Tetragonal Cr2MoAu12 from first principles

This crystal was built from CrAu4 (I4/m) by replacing 33.3% of the Cr by Mo in an ordered pattern.

How was it computed?
Structure relaxed by r2SCAN in the program VASP. Relaxed separately: PBEsol (VASP) and the machine-learned potential PET-OMat-S.

Computing times, on virtual CPUs of a shared Intel Xeon server
Method | k-points | One run
r2SCAN (VASP) | 5×5×5 | not given
r2SCAN (GPAW) | 5×5×5 | 20 min on 8 CPUs
PBEsol (VASP) | 5×5×5 | not given
r2SCAN-L (VASP) | 5×5×5 | not given
PET-OMat-S | n/a | under 1 s on 1 CPU
PBEsol+DMFT (w2dynamics) | 6×6×6 | not given
One run is the wall time to compute the 15-atom cell from scratch, at fixed geometry with those k-points, plus any analysis of its bands, orbitals and charges, which differs between methods. DMFT's k-points and times are for primitive cells, which can have fewer atoms, and one run covers its bands and all the iterations of its loop.

r2SCAN tends to overstate a metal's moments. Bulk Cr2MoAu12 was computed with parallel spins. At its relaxed geometry under PBEsol, one antiparallel start ends within 15 meV per magnetic atom, so the true order is left open. That test may not hold for r2SCAN, which finds much larger moments.

Where are the atoms?
The crystal is tetragonal (I4/m). Its primitive cell in extended XYZ format, in Å:
15
Lattice="0 6.5072 0 6.5072 0 0 -3.2536 3.2536 -6.0835" pbc="T T T"
Mo 0 0 0
Cr 3.254 3.254 -2.019
Cr 0 6.507 -4.064
Au 2.567 1.336 0
Au -0.654 4.571 -2.029
Au 2.6 7.825 -4.054
Au 3.907 5.189 -4.054
Au 3.94 5.171 0
Au 0.654 1.936 -2.029
Au 1.336 3.94 0
Au 4.571 7.161 -2.029
Au 1.318 3.907 -4.054
Au -1.318 2.6 -4.054
Au 5.171 2.567 0
Au 1.936 5.853 -2.029

What does the calculation predict?
Formation energy (eV/atom): r2SCAN gives 0.023, PBEsol gives 0.096, PET-OMat-S gives 0.071
Spin moment per atom (μB): r2SCAN gives 0.68, PBEsol gives 0.52
Volume per atom (Å³): r2SCAN gives 17.17, PBEsol gives 16.46, PET-OMat-S gives 17.28
Bulk modulus (GPa): PET-OMat-S gives 101

It has no band gap in r2SCAN, and the states at the Fermi level are mainly Cr d, Mo d and Au d. Dynamical mean-field theory (PBEsol+DMFT in w2dynamics; U = 4.5 eV and J = 0.7 eV on Cr d; U = 3.2 eV and J = 0.53 eV on Mo d) describes the paramagnet at 600 K. Such results depend on U and J. The paramagnet is a metal whose carriers scatter off the localised d electrons of Cr, so no mass enhancement is given. It has unscreened d moments of up to 4.4 μB.

What is known of its stability?
At 0 K, PET-OMat-S finds no imaginary vibration in a supercell of 60 atoms. In r2SCAN it is unstable against its elements.